Relaxed structures: MgRhPdZn

In MgRhPdZn, one Mg atom in 8 was replaced by Ca, Cd or In. All runs used one cell of 32 atoms, in which the atoms and the lattice relaxed.

MgRhPdZn (F-43m), relaxed in BEEF-vdW (VASP):
{"group": "F-43m", "cell": {"a": 6.213}, "sites": [["Mg", "4a", 0, 0, 0], ["Pd", "4c", 0.25, 0.25, 0.25], ["Rh", "4d", 0.25, 0.25, 0.75], ["Zn", "4b", 0, 0, 0.5]]}

MgRhPdZn (F-43m), relaxed in LDA (our DFT code):
{"group": "F-43m", "cell": {"a": 6.009}, "sites": [["Mg", "4a", 0, 0, 0], ["Pd", "4c", 0.25, 0.25, 0.25], ["Rh", "4d", 0.25, 0.25, 0.75], ["Zn", "4b", 0, 0, 0.5]]}

MgRhPdZn (F-43m), relaxed in HSE06 (our DFT code):
{"group": "F-43m", "cell": {"a": 6.116}, "sites": [["Mg", "4a", 0, 0, 0], ["Pd", "4c", 0.25, 0.25, 0.25], ["Rh", "4d", 0.25, 0.25, 0.75], ["Zn", "4b", 0, 0, 0.5]]}

Ca substituting for Mg in MgRhPdZn (F-43m), 1 in 8, relaxed in r2SCAN (our DFT code):
{"group": "F-43m", "cell": {"a": 12.281}, "sites": [["Ca", "4a", 0, 0, 0], ["Mg", "4b", 0, 0, 0.5], ["Mg", "24g", 0.0001, 0.25, 0.25], ["Pd", "16e", 0.1246, 0.1246, 0.3754], ["Pd", "16e", 0.1288, 0.1288, 0.8712], ["Rh", "16e", 0.1247, 0.1247, 0.6247], ["Rh", "16e", 0.1288, 0.1288, 0.1288], ["Zn", "4c", 0.25, 0.25, 0.25], ["Zn", "4d", 0.25, 0.25, 0.75], ["Zn", "24f", 0, 0, 0.2511]]}

Ca substituting for Mg in MgRhPdZn (F-43m), 1 in 8, relaxed in PBEsol (VASP):
{"group": "F-43m", "cell": {"a": 12.234}, "sites": [["Ca", "4a", 0, 0, 0], ["Mg", "4b", 0, 0, 0.5], ["Mg", "24g", 0.0001, 0.25, 0.25], ["Pd", "16e", 0.1247, 0.1247, 0.3753], ["Pd", "16e", 0.1286, 0.1286, 0.8714], ["Rh", "16e", 0.1248, 0.1248, 0.6248], ["Rh", "16e", 0.1286, 0.1286, 0.1286], ["Zn", "4c", 0.25, 0.25, 0.25], ["Zn", "4d", 0.25, 0.25, 0.75], ["Zn", "24f", 0, 0, 0.2508]]}

Ca substituting for Mg in MgRhPdZn (F-43m), 1 in 8, relaxed in BEEF-vdW (VASP):
{"group": "F-43m", "cell": {"a": 12.508}, "sites": [["Ca", "4a", 0, 0, 0], ["Mg", "4b", 0, 0, 0.5], ["Mg", "24g", 0.0001, 0.25, 0.25], ["Pd", "16e", 0.1246, 0.1246, 0.3754], ["Pd", "16e", 0.1288, 0.1288, 0.8712], ["Rh", "16e", 0.1247, 0.1247, 0.6247], ["Rh", "16e", 0.1288, 0.1288, 0.1288], ["Zn", "4c", 0.25, 0.25, 0.25], ["Zn", "4d", 0.25, 0.25, 0.75], ["Zn", "24f", 0, 0, 0.2508]]}

Ca substituting for Mg in MgRhPdZn (F-43m), 1 in 8, relaxed in LDA (our DFT code):
{"group": "F-43m", "cell": {"a": 12.089}, "sites": [["Ca", "4a", 0, 0, 0], ["Mg", "4b", 0, 0, 0.5], ["Mg", "24g", 0.0001, 0.25, 0.25], ["Pd", "16e", 0.1247, 0.1247, 0.3753], ["Pd", "16e", 0.1285, 0.1285, 0.8715], ["Rh", "16e", 0.1248, 0.1248, 0.6248], ["Rh", "16e", 0.1284, 0.1284, 0.1284], ["Zn", "4c", 0.25, 0.25, 0.25], ["Zn", "4d", 0.25, 0.25, 0.75], ["Zn", "24f", 0, 0, 0.2506]]}

Ca substituting for Mg in MgRhPdZn (F-43m), 1 in 8, relaxed in r2SCAN+SOC (our DFT code):
{"group": "F-43m", "cell": {"a": 12.282}, "sites": [["Ca", "4a", 0, 0, 0], ["Mg", "4b", 0, 0, 0.5], ["Mg", "24g", 0.0001, 0.25, 0.25], ["Pd", "16e", 0.1246, 0.1246, 0.3754], ["Pd", "16e", 0.1288, 0.1288, 0.8712], ["Rh", "16e", 0.1247, 0.1247, 0.6247], ["Rh", "16e", 0.1288, 0.1288, 0.1288], ["Zn", "4c", 0.25, 0.25, 0.25], ["Zn", "4d", 0.25, 0.25, 0.75], ["Zn", "24f", 0, 0, 0.2511]]}

Ca substituting for Mg in MgRhPdZn (F-43m), 1 in 8, relaxed in HSE06 (our DFT code):
{"group": "F-43m", "cell": {"a": 12.317}, "sites": [["Ca", "4a", 0, 0, 0], ["Mg", "4b", 0, 0, 0.5], ["Mg", "24g", 0.0001, 0.25, 0.25], ["Pd", "16e", 0.1247, 0.1247, 0.3753], ["Pd", "16e", 0.1288, 0.1288, 0.8712], ["Rh", "16e", 0.1247, 0.1247, 0.6247], ["Rh", "16e", 0.1288, 0.1288, 0.1288], ["Zn", "4c", 0.25, 0.25, 0.25], ["Zn", "4d", 0.25, 0.25, 0.75], ["Zn", "24f", 0, 0, 0.2513]]}

Cd substituting for Mg in MgRhPdZn (F-43m), 1 in 8, relaxed in r2SCAN (our DFT code):
{"group": "F-43m", "cell": {"a": 12.234}, "sites": [["Cd", "4a", 0, 0, 0], ["Mg", "4b", 0, 0, 0.5], ["Mg", "24g", 0.0001, 0.25, 0.25], ["Pd", "16e", 0.125, 0.125, 0.375], ["Pd", "16e", 0.1268, 0.1268, 0.8732], ["Rh", "16e", 0.1249, 0.1249, 0.6249], ["Rh", "16e", 0.1265, 0.1265, 0.1265], ["Zn", "4c", 0.25, 0.25, 0.25], ["Zn", "4d", 0.25, 0.25, 0.75], ["Zn", "24f", 0, 0, 0.2509]]}

Cd substituting for Mg in MgRhPdZn (F-43m), 1 in 8, relaxed in PBEsol (VASP):
{"group": "F-43m", "cell": {"a": 12.192}, "sites": [["Cd", "4a", 0, 0, 0], ["Mg", "4b", 0, 0, 0.5], ["Mg", "24g", 0.0001, 0.25, 0.25], ["Pd", "16e", 0.125, 0.125, 0.375], ["Pd", "16e", 0.1267, 0.1267, 0.8733], ["Rh", "16e", 0.1249, 0.1249, 0.6249], ["Rh", "16e", 0.1264, 0.1264, 0.1264], ["Zn", "4c", 0.25, 0.25, 0.25], ["Zn", "4d", 0.25, 0.25, 0.75], ["Zn", "24f", 0, 0, 0.2508]]}

Cd substituting for Mg in MgRhPdZn (F-43m), 1 in 8, relaxed in BEEF-vdW (VASP):
{"group": "F-43m", "cell": {"a": 12.463}, "sites": [["Cd", "4a", 0, 0, 0], ["Mg", "4b", 0, 0, 0.5], ["Mg", "24g", 0.0001, 0.25, 0.25], ["Pd", "16e", 0.1249, 0.1249, 0.3751], ["Pd", "16e", 0.1271, 0.1271, 0.8729], ["Rh", "16e", 0.1249, 0.1249, 0.6249], ["Rh", "16e", 0.1268, 0.1268, 0.1268], ["Zn", "4c", 0.25, 0.25, 0.25], ["Zn", "4d", 0.25, 0.25, 0.75], ["Zn", "24f", 0, 0, 0.2507]]}

Cd substituting for Mg in MgRhPdZn (F-43m), 1 in 8, relaxed in LDA (our DFT code):
{"group": "F-43m", "cell": {"a": 12.049}, "sites": [["Cd", "4a", 0, 0, 0], ["Mg", "4b", 0, 0, 0.5], ["Mg", "24g", 0.0001, 0.25, 0.25], ["Pd", "16e", 0.125, 0.125, 0.375], ["Pd", "16e", 0.1266, 0.1266, 0.8734], ["Rh", "16e", 0.1249, 0.1249, 0.6249], ["Rh", "16e", 0.1263, 0.1263, 0.1263], ["Zn", "4c", 0.25, 0.25, 0.25], ["Zn", "4d", 0.25, 0.25, 0.75], ["Zn", "24f", 0, 0, 0.2508]]}

Cd substituting for Mg in MgRhPdZn (F-43m), 1 in 8, relaxed in r2SCAN+SOC (our DFT code):
{"group": "F-43m", "cell": {"a": 12.235}, "sites": [["Cd", "4a", 0, 0, 0], ["Mg", "4b", 0, 0, 0.5], ["Mg", "24g", 0.0001, 0.25, 0.25], ["Pd", "16e", 0.125, 0.125, 0.375], ["Pd", "16e", 0.1268, 0.1268, 0.8732], ["Rh", "16e", 0.1249, 0.1249, 0.6249], ["Rh", "16e", 0.1265, 0.1265, 0.1265], ["Zn", "4c", 0.25, 0.25, 0.25], ["Zn", "4d", 0.25, 0.25, 0.75], ["Zn", "24f", 0, 0, 0.2509]]}

Cd substituting for Mg in MgRhPdZn (F-43m), 1 in 8, relaxed in HSE06 (our DFT code):
{"group": "F-43m", "cell": {"a": 12.267}, "sites": [["Cd", "4a", 0, 0, 0], ["Mg", "4b", 0, 0, 0.5], ["Mg", "24g", 0.0002, 0.25, 0.25], ["Pd", "16e", 0.1249, 0.1249, 0.3751], ["Pd", "16e", 0.1269, 0.1269, 0.8731], ["Rh", "16e", 0.1249, 0.1249, 0.6249], ["Rh", "16e", 0.1266, 0.1266, 0.1266], ["Zn", "4c", 0.25, 0.25, 0.25], ["Zn", "4d", 0.25, 0.25, 0.75], ["Zn", "24f", 0, 0, 0.2506]]}

In substituting for Mg in MgRhPdZn (F-43m), 1 in 8, relaxed in r2SCAN (our DFT code):
{"group": "F-43m", "cell": {"a": 12.242}, "sites": [["In", "4a", 0, 0, 0], ["Mg", "4b", 0, 0, 0.5], ["Mg", "24g", 0.0002, 0.25, 0.25], ["Pd", "16e", 0.1253, 0.1253, 0.3747], ["Pd", "16e", 0.1263, 0.1263, 0.8737], ["Rh", "16e", 0.1252, 0.1252, 0.6252], ["Rh", "16e", 0.1254, 0.1254, 0.1254], ["Zn", "4c", 0.25, 0.25, 0.25], ["Zn", "4d", 0.25, 0.25, 0.75], ["Zn", "24f", 0, 0, 0.2528]]}

In substituting for Mg in MgRhPdZn (F-43m), 1 in 8, relaxed in PBEsol (VASP):
{"group": "F-43m", "cell": {"a": 12.199}, "sites": [["In", "4a", 0, 0, 0], ["Mg", "4b", 0, 0, 0.5], ["Mg", "24g", 0.0002, 0.25, 0.25], ["Pd", "16e", 0.1253, 0.1253, 0.3747], ["Pd", "16e", 0.1262, 0.1262, 0.8738], ["Rh", "16e", 0.1252, 0.1252, 0.6252], ["Rh", "16e", 0.1254, 0.1254, 0.1254], ["Zn", "4c", 0.25, 0.25, 0.25], ["Zn", "4d", 0.25, 0.25, 0.75], ["Zn", "24f", 0, 0, 0.2527]]}

In substituting for Mg in MgRhPdZn (F-43m), 1 in 8, relaxed in BEEF-vdW (VASP):
{"group": "F-43m", "cell": {"a": 12.464}, "sites": [["In", "4a", 0, 0, 0], ["Mg", "4b", 0, 0, 0.5], ["Mg", "24g", 0.0002, 0.25, 0.25], ["Pd", "16e", 0.1253, 0.1253, 0.3747], ["Pd", "16e", 0.1264, 0.1264, 0.8736], ["Rh", "16e", 0.1252, 0.1252, 0.6252], ["Rh", "16e", 0.1255, 0.1255, 0.1255], ["Zn", "4c", 0.25, 0.25, 0.25], ["Zn", "4d", 0.25, 0.25, 0.75], ["Zn", "24f", 0, 0, 0.2526]]}

In substituting for Mg in MgRhPdZn (F-43m), 1 in 8, relaxed in LDA (our DFT code):
{"group": "F-43m", "cell": {"a": 12.06}, "sites": [["In", "4a", 0, 0, 0], ["Mg", "4b", 0, 0, 0.5], ["Mg", "24g", 0.0002, 0.25, 0.25], ["Pd", "16e", 0.1253, 0.1253, 0.3747], ["Pd", "16e", 0.1263, 0.1263, 0.8737], ["Rh", "16e", 0.1252, 0.1252, 0.6252], ["Rh", "16e", 0.1255, 0.1255, 0.1255], ["Zn", "4c", 0.25, 0.25, 0.25], ["Zn", "4d", 0.25, 0.25, 0.75], ["Zn", "24f", 0, 0, 0.2527]]}

In substituting for Mg in MgRhPdZn (F-43m), 1 in 8, relaxed in r2SCAN+SOC (our DFT code):
{"group": "F-43m", "cell": {"a": 12.243}, "sites": [["In", "4a", 0, 0, 0], ["Mg", "4b", 0, 0, 0.5], ["Mg", "24g", 0.0002, 0.25, 0.25], ["Pd", "16e", 0.1253, 0.1253, 0.3747], ["Pd", "16e", 0.1263, 0.1263, 0.8737], ["Rh", "16e", 0.1252, 0.1252, 0.6252], ["Rh", "16e", 0.1254, 0.1254, 0.1254], ["Zn", "4c", 0.25, 0.25, 0.25], ["Zn", "4d", 0.25, 0.25, 0.75], ["Zn", "24f", 0, 0, 0.2528]]}

In substituting for Mg in MgRhPdZn (F-43m), 1 in 8, relaxed in HSE06 (our DFT code):
{"group": "F-43m", "cell": {"a": 12.271}, "sites": [["In", "4a", 0, 0, 0], ["Mg", "4b", 0, 0, 0.5], ["Mg", "24g", 0.0002, 0.25, 0.25], ["Pd", "16e", 0.1253, 0.1253, 0.3747], ["Pd", "16e", 0.1262, 0.1262, 0.8738], ["Rh", "16e", 0.1252, 0.1252, 0.6252], ["Rh", "16e", 0.1253, 0.1253, 0.1253], ["Zn", "4c", 0.25, 0.25, 0.25], ["Zn", "4d", 0.25, 0.25, 0.75], ["Zn", "24f", 0, 0, 0.2527]]}
